Orthorhombic HfNbTi2C4 from first principles

The starting structure is that of HfC (Fm-3m), with 1/2 of the Hf replaced by Ti and 1/4 of the Hf replaced by Nb in one ordered arrangement.

The geometry is from r2SCAN (our DFT code, 500 eV cutoff) under symmetry constraints. Values from PBEsol (our DFT code) and the machine-learned potential PET-MAD-S 1.6 follow a separate relaxation.

Computing times, on virtual CPUs of a shared AMD EPYC server
Method | k-points | One run
r2SCAN (our DFT code) | 7×7×11 | 60 s on 1 CPU
r2SCAN (VASP) | 7×7×11 | not given
PBEsol (our DFT code) | 7×7×11 | 34 s on 1 CPU
r2SCAN+SOC (our DFT code) | 7×7×11 | 80 s on 2 CPUs
TM (VASP) | 7×7×11 | not given
HSE06 (our DFT code) | 6×6×9 | 48 s on 4 CPUs
HSE03 (our DFT code) | 6×6×9 | 50 s on 4 CPUs
PET-MAD-S 1.6 | n/a | under 1 s on 1 CPU
One run is the wall time to compute the 8-atom cell from scratch, at fixed geometry with those k-points, plus any analysis of its bands, orbitals and charges, which differs between methods.

The formation energy's elemental references include diamond-cubic C. The resistivity is only the part that phonons cause in a perfect, ordered crystal, by the Boltzmann equation with harmonic phonons and no thermal expansion. In tests, half of 74 compounds measured 1.1 to 2 times r2SCAN's value, or 1.2 to 2.1 times PBEsol's, in part from their defects. A quarter measured more, carbides often several times as much, and a few about a third less than was computed. Spin-orbit coupling is left out, and can matter with Hf: in tests with Ta, W, Re, Ir and Pt, leaving it out put the resistivity 4 to 36% low. The mean over directions is the inverse of the mean conductivity, and is near a polycrystal's value.

Property | r2SCAN | PBEsol | PET-MAD-S 1.6
Formation energy (eV/atom) | −0.981 | −0.870 | −0.988
Volume per atom (Å³) | 11.05 | 10.81 | 11.05
Resistivity from phonons at 300 K (mean over directions), in μΩ cm | n/a | 17.8 | n/a
Bulk modulus (GPa) | n/a | 275 | 249

It has no band gap in r2SCAN, and the states at the Fermi level are mainly Ti d and C p. It has none in HSE06 or HSE03 either.

At 0 K, PBEsol finds no imaginary vibration in a supercell of 128 atoms.

The crystal is orthorhombic, Cmmm (No. 65), with a = 6.311 Å, b = 8.890 Å, c = 3.151 Å. Its sites are C 4g (0.245, 0, 0), 4j (0, 0.247, 1/2); Ti 4e (1/4, 1/4, 0); Nb 2d (0, 0, 1/2); Hf 2c (0, 1/2, 1/2).